ThFeSe3 (Cmcm)

This crystal was derived from ThMnSe3 (Cmcm) by replacing Mn by Fe.

Structure relaxed by PBEsol in a DFT program. Also run on that structure: the hybrid HSE06 and r2SCAN. Relaxed separately: the machine-learned potential SevenNet-l3i5.

Computing times, on virtual CPUs of a shared Intel Xeon (Granite Rapids) server
Method | k-points | One run
PBEsol | 9×9×4 | 2.4 min on 2 CPUs
r2SCAN | 9×9×4 | 5.3 min on 1 CPU
HSE06 | 5×5×2 | 2.3 min on 8 CPUs
SevenNet-l3i5 | n/a | under 1 s on 1 CPU
One run is the wall time to compute the 10-atom cell from scratch, at fixed geometry with those k-points, plus any analysis of its bands, orbitals and charges, which differs between methods.

The properties listed below are for a state with no moment on Fe. Spin-orbit coupling is left out of the properties listed below, though the crystal holds Th.

Property | Method and value
Band gap (eV) | PBEsol gives 0.07, HSE06 gives 1.38, r2SCAN gives 0.60
Formation energy (eV/atom) | PBEsol gives −1.079, SevenNet-l3i5 gives −1.068
Volume per atom (Å³) | PBEsol gives 19.55, SevenNet-l3i5 gives 20.53
Bulk modulus (GPa) | SevenNet-l3i5 gives 107

The PBEsol gap is so narrow that the bands may be crossed or inverted.

At 0 K, SevenNet-l3i5 finds no imaginary vibration in a supercell of 40 atoms.

The crystal is orthorhombic (Cmcm). Its primitive cell in extended XYZ format, in Å:
10
Lattice="1.9605 -5.4136 0 1.9605 5.4136 0 0 0 9.2096" pbc="T T T"
Fe 0 0 0
Fe 0 0 4.605
Se 1.961 -4.559 2.302
Se 1.961 4.559 6.907
Se 1.961 -1.429 4.34
Se 1.961 1.429 4.87
Se 1.961 1.429 8.945
Se 1.961 -1.429 0.265
Th 1.961 -3.125 6.907
Th 1.961 3.125 2.302